Relaxed structures: InGaBAs3

In InGaBAs3, one In atom in 5 was replaced by Al, Cd or Sn. All runs used one cell of 30 atoms, in which the atoms and the lattice relaxed.

InGaBAs3 (Imm2), relaxed in r2SCAN0:
{"group": "Imm2", "cell": {"a": 3.824, "b": 3.825, "c": 17.087}, "sites": [["As", "2b", 0, 0.5, 0.0737], ["As", "2b", 0, 0.5, 0.4031], ["As", "2b", 0, 0.5, 0.7731], ["B", "2a", 0, 0, 0.3377], ["Ga", "2a", 0, 0, 0.9895], ["In", "2a", 0, 0, 0.6729]]}

InGaBAs3 (Imm2), relaxed in HSE06:
{"group": "Imm2", "cell": {"a": 3.842, "b": 3.843, "c": 17.193}, "sites": [["As", "2b", 0, 0.5, 0.0738], ["As", "2b", 0, 0.5, 0.4026], ["As", "2b", 0, 0.5, 0.7735], ["B", "2a", 0, 0, 0.3376], ["Ga", "2a", 0, 0, 0.9893], ["In", "2a", 0, 0, 0.6731]]}

Al substituting for In in InGaBAs3 (Imm2), 1 in 5, relaxed in r2SCAN:
30
Lattice="7.6605 -3.8353 0 3.8301 7.6703 0 -5.7453 -1.9175 8.5209" pbc="T T T"
Ga 0.019 -0.022 0.159
Ga 3.801 -0.005 0.165
Ga 7.66 0 0.195
Ga 3.859 3.84 0.165
Ga 7.642 3.857 0.159
As 7.677 -1.932 1.645
As 7.644 1.932 1.645
As 3.836 -1.91 1.659
As 3.83 1.918 1.654
As 3.824 5.745 1.659
B 1.915 -1.918 2.767
B 5.769 -1.928 2.78
B 1.907 1.926 2.78
B 5.753 1.909 2.78
B 1.891 5.763 2.78
As -1.915 0 3.871
As 1.939 -0.003 3.867
As 5.835 -0.009 3.927
As 1.826 3.844 3.927
As 5.721 3.838 3.867
In 3.815 -3.863 5.579
In 0.016 0.028 5.579
In 3.863 -0.019 5.586
Al 0 3.835 5.551
In 3.797 3.854 5.586
As -3.833 -2.036 7.174
As 0.003 2.036 7.174
As -0.001 -1.888 7.282
As 3.831 -1.947 7.282
As 3.83 1.918 7.269

Al substituting for In in InGaBAs3 (Imm2), 1 in 5, relaxed in PBEsol:
30
Lattice="7.6221 -3.8173 0 3.811 7.6346 0 -5.7165 -1.9087 8.5036" pbc="T T T"
Ga 0.018 -0.021 0.165
Ga 3.78 -0.005 0.17
Ga 7.622 0 0.2
Ga 3.842 3.822 0.17
Ga 7.604 3.838 0.165
As 3.817 -1.902 1.671
As 0.016 1.894 1.657
As 3.811 1.909 1.665
As 7.606 1.923 1.657
As 3.805 5.719 1.671
B 1.906 -1.909 2.764
B 5.737 -1.918 2.775
B 1.9 1.919 2.776
B 5.722 1.899 2.776
B 1.885 5.735 2.775
As 1.932 -0.002 3.847
As 5.691 3.819 3.847
As -1.906 0 3.852
As 5.804 -0.01 3.9
As 1.818 3.827 3.9
Al 0 3.817 5.529
In 3.794 -3.849 5.562
In 0.017 0.032 5.562
In 3.847 -0.021 5.569
In 3.775 3.839 5.569
As -3.815 -2.029 7.16
As 0.003 2.029 7.16
As -0.002 -1.877 7.265
As 3.813 -1.94 7.265
As 3.811 1.909 7.25

Al substituting for In in InGaBAs3 (Imm2), 1 in 5, relaxed in r2SCAN0:
30
Lattice="7.6182 -3.813 0 3.809 7.6258 0 -5.7136 -1.9064 8.4746" pbc="T T T"
Ga 0.018 -0.021 0.158
Ga 3.781 -0.005 0.163
Ga 7.618 0 0.191
Ga 3.837 3.818 0.163
Ga 7.6 3.834 0.158
As 7.634 -1.92 1.637
As 3.809 1.906 1.646
As 7.602 1.92 1.637
As 3.815 -1.899 1.651
As 3.803 5.712 1.651
B 1.905 -1.906 2.754
B 5.736 -1.915 2.766
B 1.898 1.914 2.766
B 5.721 1.898 2.766
B 1.882 5.727 2.766
As -1.905 0 3.852
As 1.928 -0.003 3.85
As 5.798 -0.008 3.906
As 1.82 3.821 3.906
As 5.691 3.816 3.85
In 3.795 -3.841 5.548
In 0.014 0.028 5.548
Al 0 3.813 5.52
In 3.841 -0.018 5.555
In 3.777 3.831 5.555
As -3.812 -2.02 7.135
As 0.003 2.02 7.135
As -0.001 -1.878 7.237
As 3.81 -1.935 7.237
As 3.809 1.906 7.226

Al substituting for In in InGaBAs3 (Imm2), 1 in 5, relaxed in HSE06:
30
Lattice="7.6524 -3.8303 0 3.8261 7.6605 0 -5.7392 -1.9151 8.5266" pbc="T T T"
Ga 0.019 -0.021 0.161
Ga 3.797 -0.005 0.166
Ga 7.652 0 0.196
Ga 3.855 3.836 0.166
Ga 7.633 3.852 0.161
As 3.832 -1.908 1.671
As 7.669 -1.929 1.657
As 3.826 1.915 1.665
As 7.636 1.929 1.657
As 3.82 5.738 1.671
B 1.913 -1.915 2.773
B 5.762 -1.924 2.784
B 1.906 1.924 2.785
B 5.746 1.907 2.785
B 1.891 5.754 2.784
As -1.913 0 3.87
As 1.937 -0.003 3.868
As 5.825 -0.009 3.923
As 1.828 3.839 3.923
As 5.715 3.833 3.868
Al 0 3.83 5.547
In 3.811 -3.86 5.578
In 0.015 0.029 5.578
In 3.86 -0.019 5.587
In 3.793 3.85 5.587
As -3.829 -2.033 7.174
As 0.003 2.033 7.174
As -0.001 -1.885 7.28
As 3.828 -1.945 7.28
As 3.826 1.915 7.268

Cd substituting for In in InGaBAs3 (Imm2), 1 in 5, spin-polarized, relaxed in r2SCAN:
30
Lattice="7.6036 -3.8149 0 3.8059 7.638 0 -5.7047 -1.9116 8.7084" pbc="T T T"
Ga 0.007 0.009 0.186
Ga 3.798 0.01 0.193
Ga 7.605 0.003 0.183
Ga 3.809 3.811 0.193
Ga 7.6 3.813 0.186
As 3.802 -1.912 1.686
As 7.596 -1.908 1.686
As 3.803 1.911 1.689
As 7.614 1.914 1.686
As 3.805 5.733 1.686
B 1.9 -1.908 2.828
B 5.69 -1.893 2.819
B 1.911 1.921 2.817
B 5.696 1.9 2.817
B 1.917 5.714 2.819
As -1.901 -0.001 3.945
As 1.913 0.01 3.947
As 5.742 0.002 3.908
As 1.864 3.82 3.908
As 5.694 3.812 3.947
In 3.796 -3.872 5.723
In 3.856 -0.005 5.694
In 0.005 0.055 5.723
Cd 0.002 3.818 5.694
In 3.751 3.827 5.694
As -0.005 -1.895 7.425
As 3.806 -1.921 7.425
As 3.803 1.911 7.426
As -3.8 -1.957 7.461
As -0.002 1.956 7.461

Cd substituting for In in InGaBAs3 (Imm2), 1 in 5, spin-polarized, relaxed in PBEsol:
30
Lattice="7.5806 -3.7852 0 3.7911 7.5718 0 -5.6859 -1.8933 8.6935" pbc="T T T"
Ga 0.005 0.01 0.191
Ga 3.789 0.007 0.194
Ga 7.581 0.001 0.185
Ga 3.792 3.779 0.194
Ga 7.577 3.776 0.191
As 3.792 -1.896 1.701
As 7.572 -1.893 1.704
As 3.791 1.893 1.702
As 7.59 1.894 1.704
As 3.79 5.683 1.701
B 1.895 -1.893 2.827
B 5.671 -1.88 2.822
B 1.905 1.903 2.816
B 5.676 1.883 2.816
B 1.911 5.667 2.822
As -1.895 0 3.929
As 1.903 0.009 3.929
As 5.723 0.002 3.897
As 1.858 3.785 3.897
As 5.679 3.777 3.929
In 3.786 -3.854 5.702
In 3.838 -0.008 5.67
In 0.005 0.069 5.702
Cd 0 3.786 5.656
In 3.744 3.795 5.67
As -3.789 -1.962 7.446
As -0.004 -1.873 7.407
As 3.794 -1.912 7.407
As 3.791 1.893 7.412
As -0.002 1.961 7.446

Cd substituting for In in InGaBAs3 (Imm2), 1 in 5, spin-polarized, relaxed in HSE06:
30
Lattice="7.606 -3.8115 0 3.8059 7.6288 0 -5.7059 -1.9087 8.7025" pbc="T T T"
Ga 0.009 0.011 0.186
Ga 3.797 0.01 0.19
Ga 7.607 0.002 0.18
Ga 3.811 3.806 0.19
Ga 7.599 3.805 0.186
As 3.802 -1.91 1.696
As 7.598 -1.903 1.7
As 3.804 1.908 1.699
As 7.616 1.908 1.7
As 3.807 5.726 1.696
B 1.901 -1.906 2.831
B 5.69 -1.89 2.823
B 1.913 1.92 2.822
B 5.695 1.896 2.822
B 1.918 5.706 2.823
As -1.902 -0.001 3.935
As 1.904 0.009 3.939
As 5.737 0.003 3.907
As 1.871 3.813 3.907
As 5.704 3.807 3.939
In 3.802 -3.862 5.717
In 0 0.05 5.717
In 3.847 0.001 5.68
Cd 0.001 3.814 5.68
In 3.762 3.815 5.68
As -3.802 -1.953 7.446
As -0.006 -1.902 7.412
As 3.808 -1.911 7.412
As 3.804 1.908 7.419
As -0.002 1.952 7.446

Sn substituting for In in InGaBAs3 (Imm2), 1 in 5, relaxed in r2SCAN:
30
Lattice="7.7166 -3.9001 0 3.8586 7.8006 0 -5.7876 -1.9503 8.5158" pbc="T T T"
Ga -0.014 -0.017 0.198
Ga 3.87 -0.007 0.201
Ga 7.717 0 0.208
Ga 3.846 3.908 0.201
Ga 7.731 3.917 0.198
As 7.726 -1.96 1.652
As 3.859 -1.947 1.664
As 3.858 1.95 1.66
As 7.708 1.96 1.652
As 3.857 5.847 1.664
B 1.929 -1.95 2.769
B 5.811 -1.984 2.769
B 1.915 1.918 2.773
B 5.801 1.983 2.773
B 1.906 5.885 2.769
As -1.929 0 3.838
As 1.946 -0.014 3.835
As 5.771 0.001 3.843
As 1.946 3.899 3.843
As 5.771 3.914 3.835
In 3.848 -3.877 5.537
In 0.01 -0.023 5.537
In 3.845 -0.012 5.589
Sn 0 3.9 5.564
In 3.871 3.912 5.589
As -3.858 -1.931 7.244
As 0 1.931 7.244
As 3.853 -1.968 7.271
As 0.005 -1.933 7.271
As 3.858 1.95 7.257

Sn substituting for In in InGaBAs3 (Imm2), 1 in 5, relaxed in PBEsol:
30
Lattice="7.6927 -3.8698 0 3.8455 7.7377 0 -5.7691 -1.934 8.5064" pbc="T T T"
Ga -0.013 -0.016 0.203
Ga 3.854 -0.007 0.205
Ga 7.692 -0.001 0.208
Ga 3.838 3.876 0.205
Ga 7.705 3.885 0.203
As 3.847 -1.931 1.682
As 7.701 -1.942 1.667
As 3.846 1.934 1.677
As 7.684 1.941 1.667
As 3.845 5.799 1.682
B 5.791 -1.961 2.761
B 1.923 -1.935 2.764
B 1.91 1.911 2.765
B 5.782 1.957 2.765
B 1.901 5.83 2.761
As -1.923 0 3.821
As 1.942 -0.01 3.82
As 5.747 -0.002 3.826
As 1.945 3.87 3.826
As 5.75 3.879 3.82
In 3.837 -3.848 5.52
In 0.01 -0.022 5.52
In 3.833 -0.014 5.578
Sn 0 3.869 5.551
In 3.859 3.882 5.578
As -3.848 -1.908 7.239
As 0.002 1.908 7.239
As 3.843 -1.956 7.263
As 0.003 -1.913 7.263
As 3.846 1.934 7.251
